Relaxed structures: Pb3SnSe4

A uniaxial stress strained Pb3SnSe4 along [110]. Positive strain is tensile. Indices refer to the conventional cell of the ordered crystal (P4/mmm). On the cubic axes of the simpler crystal in which Sn and Pb aren't told apart, [110] is of the type <100>. The atoms and the rest of the lattice relaxed, so that the only stress is the imposed one.

Pb3SnSe4 (P4/mmm), +0.8% uniaxial strain along [110], relaxed in PBE (VASP):
{"group": "Cmmm", "cell": {"a": 6.167, "b": 6.22, "c": 12.387}, "sites": [["Pb", "2b", 0, 0.5, 0], ["Pb", "4k", 0, 0, 0.2512], ["Se", "2a", 0, 0, 0], ["Se", "2d", 0, 0, 0.5], ["Se", "4l", 0, 0.5, 0.2539], ["Sn", "2c", 0, 0.5, 0.5]]}

Pb3SnSe4 (P4/mmm), +1.6% uniaxial strain along [110], relaxed in PBE (VASP):
{"group": "Cmmm", "cell": {"a": 6.164, "b": 6.269, "c": 12.382}, "sites": [["Pb", "2b", 0, 0.5, 0], ["Pb", "4k", 0, 0, 0.2514], ["Se", "2a", 0, 0, 0], ["Se", "2d", 0, 0, 0.5], ["Se", "4l", 0, 0.5, 0.2538], ["Sn", "2c", 0, 0.5, 0.5]]}

Pb3SnSe4 (P4/mmm), +2.4% uniaxial strain along [110], relaxed in PBE (VASP):
{"group": "Cmmm", "cell": {"a": 6.161, "b": 6.318, "c": 12.376}, "sites": [["Pb", "2b", 0, 0.5, 0], ["Pb", "4k", 0, 0, 0.2514], ["Se", "2a", 0, 0, 0], ["Se", "2d", 0, 0, 0.5], ["Se", "4l", 0, 0.5, 0.2537], ["Sn", "2c", 0, 0.5, 0.5]]}

Pb3SnSe4 (P4/mmm), +2.4% uniaxial strain along [110], other dimensions held, relaxed in PBE (VASP):
{"group": "Cmmm", "cell": {"a": 6.17, "b": 6.318, "c": 12.391}, "sites": [["Pb", "2b", 0, 0.5, 0], ["Pb", "4k", 0, 0, 0.2515], ["Se", "2a", 0, 0, 0], ["Se", "2d", 0, 0, 0.5], ["Se", "4l", 0, 0.5, 0.2537], ["Sn", "2c", 0, 0.5, 0.5]]}
